Relaxed structures: HfSnS4

In HfSnS4, every Hf atom was replaced by Ti or Zr. Each began in the structure of HfSnS4, and the atoms and the lattice relaxed within its symmetry.

TiSnS4 (Cmmm), held on the lattice of HfSnS4, relaxed in PBEsol (GPAW):
{"group": "Cmmm", "cell": {"a": 8.457, "b": 8.591, "c": 3.724}, "sites": [["S", "4h", 0.2028, 0, 0.5], ["S", "4i", 0, 0.3184, 0], ["Sn", "2a", 0, 0, 0], ["Ti", "2c", 0, 0.5, 0.5]]}
